Relaxed structures: W2CSi

In W2CSi, every W atom was replaced by Mo or Ta. Each began in the structure of W2CSi, and the atoms and the lattice relaxed within its symmetry.

W2CSi (Pmm2), relaxed in LDA (VASP):
{"group": "Pmm2", "cell": {"a": 2.836, "b": 2.957, "c": 6.092}, "sites": [["C", "1c", 0.5, 0, 0.6667], ["Si", "1d", 0.5, 0.5, 0.19], ["W", "1a", 0, 0, 0.9332], ["W", "1b", 0, 0.5, 0.5435]]}

W2CSi (Pmm2), relaxed in SCAN (VASP):
{"group": "Pmm2", "cell": {"a": 2.83, "b": 2.991, "c": 6.107}, "sites": [["C", "1c", 0.5, 0, 0.6662], ["Si", "1d", 0.5, 0.5, 0.1891], ["W", "1a", 0, 0, 0.9343], ["W", "1b", 0, 0.5, 0.5437]]}

W2CSi (Pmm2), relaxed in PBE (SIESTA):
{"group": "Pmm2", "cell": {"a": 2.868, "b": 2.998, "c": 6.175}, "sites": [["C", "1c", 0.5, 0, 0.6668], ["Si", "1d", 0.5, 0.5, 0.19], ["W", "1a", 0, 0, 0.9331], ["W", "1b", 0, 0.5, 0.5435]]}

Mo2CSi (Pmm2), relaxed in PBE (SIESTA):
{"group": "Pmm2", "cell": {"a": 2.957, "b": 3.025, "c": 5.808}, "sites": [["C", "1c", 0.5, 0, 0.6665], ["Mo", "1a", 0, 0, 0.9463], ["Mo", "1b", 0, 0.5, 0.5378], ["Si", "1d", 0.5, 0.5, 0.1827]]}

Ta2CSi (Pmm2), relaxed in r2SCAN (our DFT code):
{"group": "Pmm2", "cell": {"a": 2.894, "b": 3.085, "c": 6.464}, "sites": [["C", "1c", 0.5, 0, 0.6616], ["Si", "1d", 0.5, 0.5, 0.1952], ["Ta", "1a", 0, 0, 0.9273], ["Ta", "1b", 0, 0.5, 0.5493]]}

Ta2CSi (Pmm2), relaxed in PBEsol (our DFT code):
{"group": "Pmm2", "cell": {"a": 2.886, "b": 3.03, "c": 6.483}, "sites": [["C", "1c", 0.5, 0, 0.663], ["Si", "1d", 0.5, 0.5, 0.197], ["Ta", "1a", 0, 0, 0.9258], ["Ta", "1b", 0, 0.5, 0.5475]]}

Ta2CSi (Pmm2), relaxed in LDA (VASP):
{"group": "Pmm2", "cell": {"a": 2.875, "b": 3.019, "c": 6.455}, "sites": [["C", "1c", 0.5, 0, 0.663], ["Si", "1d", 0.5, 0.5, 0.1969], ["Ta", "1a", 0, 0, 0.9259], ["Ta", "1b", 0, 0.5, 0.5475]]}

Ta2CSi (Pmm2), relaxed in SCAN (VASP):
{"group": "Pmm2", "cell": {"a": 2.885, "b": 3.059, "c": 6.444}, "sites": [["C", "1c", 0.5, 0, 0.6614], ["Si", "1d", 0.5, 0.5, 0.1966], ["Ta", "1a", 0, 0, 0.9266], ["Ta", "1b", 0, 0.5, 0.5487]]}

Ta2CSi (Pmm2), held on the lattice of W2CSi, relaxed in r2SCAN (our DFT code):
{"group": "Pmm2", "cell": {"a": 2.839, "b": 3.008, "c": 6.124}, "sites": [["C", "1c", 0.5, 0, 0.6605], ["Si", "1d", 0.5, 0.5, 0.1947], ["Ta", "1a", 0, 0, 0.9361], ["Ta", "1b", 0, 0.5, 0.5419]]}

Ta2CSi (Pmm2), held on the lattice of W2CSi, relaxed in PBEsol (our DFT code):
{"group": "Pmm2", "cell": {"a": 2.84, "b": 2.967, "c": 6.128}, "sites": [["C", "1c", 0.5, 0, 0.6616], ["Si", "1d", 0.5, 0.5, 0.1958], ["Ta", "1a", 0, 0, 0.935], ["Ta", "1b", 0, 0.5, 0.5409]]}

Ta2CSi (Pmm2), held on the lattice of W2CSi, relaxed in PBE (SIESTA):
{"group": "Pmm2", "cell": {"a": 2.87, "b": 2.998, "c": 6.17}, "sites": [["C", "1c", 0.5, 0, 0.6615], ["Si", "1d", 0.5, 0.5, 0.1956], ["Ta", "1a", 0, 0, 0.9352], ["Ta", "1b", 0, 0.5, 0.5409]]}
